Na6TiMn2F18 (P-3m1)

The starting structure is that of Na2TiF6 (P-3m1), with the Ti on one of its sites replaced by Mn.

VASP relaxed the atoms and the lattice in PBE+U, with PBE PAW potentials (F, Na_pv, Ti_pv, Mn_pv), a 520 eV cutoff, Gaussian smearing of 0.05 eV, U = 3.9 eV on Mn d and 3×3×5 k-points along the computed cell's own vectors. r2SCAN was run once at that geometry, with no U, from the same starting spins. The spins are collinear and spin–orbit coupling is left out, so no moment has an orbital part. An atom's moment is the part within a sphere round it, so the atoms' moments needn't add up to the cell's. In a test, such moments on V to Ni lay typically 0.2 to 0.4 μB from measured ordered moments. In a test, a search of spin orders like the one below ended with antiparallel spins for three in four known antiferromagnets, and with parallel ones for seven in eight ferromagnets.

Computing times, on virtual CPUs of a shared Intel Xeon server
Method | k-points | Work | Runs | Total CPU time
PBE+U (VASP) | 3×3×5 | 1 cell of 27 atoms, relaxed | 3 | 86 min
r2SCAN (VASP) | 3×3×5 | 1 cell of 27 atoms, fixed geometry | 1 | 71 min
A total includes any relaxation, mostly from another method's geometry, and further runs for band edges, spin states, other properties or references, whose cells and meshes can differ.

The PBE+U formation energy is against the pure elements, each relaxed by the same method but with no U on Mn. It includes the fitted corrections of Wang et al. (2021) that the Materials Project uses: −0.462 eV for each F and −1.668 eV for each Mn. In a test on known compounds, such values lay typically 0.05 eV per atom from measured enthalpies, and over 0.18 in one case of ten. It doesn't show whether the crystal is stable against other compounds.

The crystal is trigonal (P-3m1). Its 27-atom cell in fractional coordinates:
a, b, c = 9.636, 9.636, 4.645 Å; α, β, γ = 90°, 90°, 120°
F 0.575 0.425 0.7247
F 0.575 0.1499 0.7247
F 0.8501 0.425 0.7247
F 0.1499 0.575 0.2753
F 0.425 0.8501 0.2753
F 0.425 0.575 0.2753
F 0.7579 0.2421 0.2732
F 0.7579 0.5158 0.2732
F 0.4842 0.2421 0.2732
F 0.096 0.904 0.218
F 0.096 0.1921 0.218
F 0.8079 0.904 0.218
F 0.1921 0.096 0.782
F 0.904 0.8079 0.782
F 0.904 0.096 0.782
F 0.2421 0.7579 0.7268
F 0.2421 0.4842 0.7268
F 0.5158 0.7579 0.7268
Na 0.3438 0.3438 0
Na 0 0.6562 0
Na 0.6562 0 0
Na 0.6562 0.6562 0
Na 0 0.3438 0
Na 0.3438 0 0
Ti 0 0 0
Mn 0.6667 0.3333 0.4991
Mn 0.3333 0.6667 0.5009

Spin moments in μB, in the same order of atoms:
PBE+U: 0.00 0.00 0.00 0.00 0.00 0.00 0.00 0.00 0.00 0.00 0.00 0.00 0.00 0.00 0.00 0.00 0.00 0.00 0.00 0.00 0.00 0.00 0.00 0.00 0.00 2.97 2.97
r2SCAN: 0.02 0.02 0.02 0.02 0.02 0.02 0.02 0.02 0.02 0.00 0.00 0.00 0.00 0.00 0.00 0.02 0.02 0.02 0.00 0.00 0.00 0.00 0.00 0.00 0.00 2.82 2.82

Net spin moment of the 27-atom cell: PBE+U gives 6.00 μB, r2SCAN gives 6.00 μB
Formation energy: PBE+U gives −3.021 eV/atom
Volume: PBE+U gives 13.84 Å³ per atom

In PBE+U the state given has parallel spins, and a gap at the computed k-points. Its spins started with sizes of 0.6 μB on Ti and 5 μB on Mn. The crystal was first relaxed from a start with parallel spins, and one other pattern of signs was then tried at that geometry. The first state is the one given. The other had antiparallel spins that cancel, and lay within 1 meV per atom of Mn of it, above or below. So small a difference leaves the true order open. The relaxation kept the symmetry of the atoms and their starting spins. Any distortions of under 0.02 Å were then averaged out.